Relaxed structures: Ag3In

In Ag3In, one Ag atom in 24 was replaced by V, As or Nb. All runs used one cell of 32 atoms, in which the atoms and the lattice relaxed.

V substituting for Ag in Ag3In (Pm-3m), 1 in 24, spin-polarized, relaxed in r2SCAN:
{"group": "P4/mmm", "cell": {"a": 8.352, "c": 8.407}, "sites": [["Ag", "1b", 0, 0, 0.5], ["Ag", "1c", 0.5, 0.5, 0], ["Ag", "1d", 0.5, 0.5, 0.5], ["Ag", "2e", 0, 0.5, 0.5], ["Ag", "2f", 0, 0.5, 0], ["Ag", "8s", 0, 0.2491, 0.2509], ["Ag", "8t", 0.2501, 0.5, 0.2489], ["In", "4j", 0.2483, 0.2483, 0], ["In", "4k", 0.2509, 0.2509, 0.5], ["V", "1a", 0, 0, 0]]}

V substituting for Ag in Ag3In (Pm-3m), 1 in 24, spin-polarized, relaxed in PBEsol:
{"group": "P4/mmm", "cell": {"a": 8.238, "c": 8.332}, "sites": [["Ag", "1b", 0, 0, 0.5], ["Ag", "1c", 0.5, 0.5, 0], ["Ag", "1d", 0.5, 0.5, 0.5], ["Ag", "2e", 0, 0.5, 0.5], ["Ag", "2f", 0, 0.5, 0], ["Ag", "8s", 0, 0.2487, 0.2502], ["Ag", "8t", 0.25, 0.5, 0.2486], ["In", "4j", 0.2476, 0.2476, 0], ["In", "4k", 0.2507, 0.2507, 0.5], ["V", "1a", 0, 0, 0]]}

V substituting for Ag in Ag3In (Pm-3m), 1 in 24, spin-polarized, relaxed in r2SCAN+D3(BJ):
{"group": "P4/mmm", "cell": {"a": 8.287, "c": 8.339}, "sites": [["Ag", "1b", 0, 0, 0.5], ["Ag", "1c", 0.5, 0.5, 0], ["Ag", "1d", 0.5, 0.5, 0.5], ["Ag", "2e", 0, 0.5, 0.5], ["Ag", "2f", 0, 0.5, 0], ["Ag", "8s", 0, 0.2492, 0.2507], ["Ag", "8t", 0.2501, 0.5, 0.2491], ["In", "4j", 0.2485, 0.2485, 0], ["In", "4k", 0.2507, 0.2507, 0.5], ["V", "1a", 0, 0, 0]]}

V substituting for Ag in Ag3In (Pm-3m), 1 in 24, spin-polarized, relaxed in HSE06:
{"group": "P4/mmm", "cell": {"a": 8.392, "c": 8.49}, "sites": [["Ag", "1b", 0, 0, 0.5], ["Ag", "1c", 0.5, 0.5, 0], ["Ag", "1d", 0.5, 0.5, 0.5], ["Ag", "2e", 0, 0.5, 0.5], ["Ag", "2f", 0, 0.5, 0], ["Ag", "8s", 0, 0.249, 0.2503], ["Ag", "8t", 0.2499, 0.5, 0.2493], ["In", "4j", 0.2485, 0.2485, 0], ["In", "4k", 0.2507, 0.2507, 0.5], ["V", "1a", 0, 0, 0]]}

As substituting for Ag in Ag3In (Pm-3m), 1 in 24, relaxed in r2SCAN:
{"group": "P4/mmm", "cell": {"a": 8.47, "c": 8.245}, "sites": [["Ag", "1b", 0, 0, 0.5], ["Ag", "1c", 0.5, 0.5, 0], ["Ag", "1d", 0.5, 0.5, 0.5], ["Ag", "2e", 0, 0.5, 0.5], ["Ag", "2f", 0, 0.5, 0], ["Ag", "8s", 0, 0.2525, 0.2506], ["Ag", "8t", 0.2499, 0.5, 0.2514], ["As", "1a", 0, 0, 0], ["In", "4j", 0.2525, 0.2525, 0], ["In", "4k", 0.2488, 0.2488, 0.5]]}

As substituting for Ag in Ag3In (Pm-3m), 1 in 24, relaxed in PBEsol:
{"group": "P4/mmm", "cell": {"a": 8.389, "c": 8.117}, "sites": [["Ag", "1b", 0, 0, 0.5], ["Ag", "1c", 0.5, 0.5, 0], ["Ag", "1d", 0.5, 0.5, 0.5], ["Ag", "2e", 0, 0.5, 0.5], ["Ag", "2f", 0, 0.5, 0], ["Ag", "8s", 0, 0.2518, 0.2493], ["Ag", "8t", 0.25, 0.5, 0.2521], ["As", "1a", 0, 0, 0], ["In", "4j", 0.2537, 0.2537, 0], ["In", "4k", 0.2484, 0.2484, 0.5]]}

As substituting for Ag in Ag3In (Pm-3m), 1 in 24, relaxed in r2SCAN+D3(BJ):
{"group": "P4/mmm", "cell": {"a": 8.401, "c": 8.178}, "sites": [["Ag", "1b", 0, 0, 0.5], ["Ag", "1c", 0.5, 0.5, 0], ["Ag", "1d", 0.5, 0.5, 0.5], ["Ag", "2e", 0, 0.5, 0.5], ["Ag", "2f", 0, 0.5, 0], ["Ag", "8s", 0, 0.2521, 0.2502], ["Ag", "8t", 0.2499, 0.5, 0.2515], ["As", "1a", 0, 0, 0], ["In", "4j", 0.2527, 0.2527, 0], ["In", "4k", 0.2487, 0.2487, 0.5]]}

As substituting for Ag in Ag3In (Pm-3m), 1 in 24, relaxed in HSE06:
{"group": "P4/mmm", "cell": {"a": 8.538, "c": 8.254}, "sites": [["Ag", "1b", 0, 0, 0.5], ["Ag", "1c", 0.5, 0.5, 0], ["Ag", "1d", 0.5, 0.5, 0.5], ["Ag", "2e", 0, 0.5, 0.5], ["Ag", "2f", 0, 0.5, 0], ["Ag", "8s", 0, 0.2517, 0.2496], ["Ag", "8t", 0.2496, 0.5, 0.2514], ["As", "1a", 0, 0, 0], ["In", "4j", 0.2524, 0.2524, 0], ["In", "4k", 0.2489, 0.2489, 0.5]]}

Nb substituting for Ag in Ag3In (Pm-3m), 1 in 24, relaxed in r2SCAN:
{"group": "P4/mmm", "cell": {"a": 8.328, "c": 8.477}, "sites": [["Ag", "1b", 0, 0, 0.5], ["Ag", "1c", 0.5, 0.5, 0], ["Ag", "1d", 0.5, 0.5, 0.5], ["Ag", "2e", 0, 0.5, 0.5], ["Ag", "2f", 0, 0.5, 0], ["Ag", "8s", 0, 0.2506, 0.2534], ["Ag", "8t", 0.2504, 0.5, 0.2483], ["In", "4j", 0.2478, 0.2478, 0], ["In", "4k", 0.2516, 0.2516, 0.5], ["Nb", "1a", 0, 0, 0]]}

Nb substituting for Ag in Ag3In (Pm-3m), 1 in 24, relaxed in PBEsol:
{"group": "P4/mmm", "cell": {"a": 8.252, "c": 8.351}, "sites": [["Ag", "1b", 0, 0, 0.5], ["Ag", "1c", 0.5, 0.5, 0], ["Ag", "1d", 0.5, 0.5, 0.5], ["Ag", "2e", 0, 0.5, 0.5], ["Ag", "2f", 0, 0.5, 0], ["Ag", "8s", 0, 0.2507, 0.2529], ["Ag", "8t", 0.2504, 0.5, 0.2485], ["In", "4j", 0.2485, 0.2485, 0], ["In", "4k", 0.2515, 0.2515, 0.5], ["Nb", "1a", 0, 0, 0]]}

Nb substituting for Ag in Ag3In (Pm-3m), 1 in 24, relaxed in r2SCAN+D3(BJ):
{"group": "P4/mmm", "cell": {"a": 8.264, "c": 8.408}, "sites": [["Ag", "1b", 0, 0, 0.5], ["Ag", "1c", 0.5, 0.5, 0], ["Ag", "1d", 0.5, 0.5, 0.5], ["Ag", "2e", 0, 0.5, 0.5], ["Ag", "2f", 0, 0.5, 0], ["Ag", "8s", 0, 0.2508, 0.2533], ["Ag", "8t", 0.2504, 0.5, 0.2486], ["In", "4j", 0.2483, 0.2483, 0], ["In", "4k", 0.2515, 0.2515, 0.5], ["Nb", "1a", 0, 0, 0]]}

Nb substituting for Ag in Ag3In (Pm-3m), 1 in 24, relaxed in HSE06:
{"group": "P4/mmm", "cell": {"a": 8.36, "c": 8.553}, "sites": [["Ag", "1b", 0, 0, 0.5], ["Ag", "1c", 0.5, 0.5, 0], ["Ag", "1d", 0.5, 0.5, 0.5], ["Ag", "2e", 0, 0.5, 0.5], ["Ag", "2f", 0, 0.5, 0], ["Ag", "8s", 0, 0.2501, 0.253], ["Ag", "8t", 0.2503, 0.5, 0.2482], ["In", "4j", 0.2464, 0.2464, 0], ["In", "4k", 0.2516, 0.2516, 0.5], ["Nb", "1a", 0, 0, 0]]}
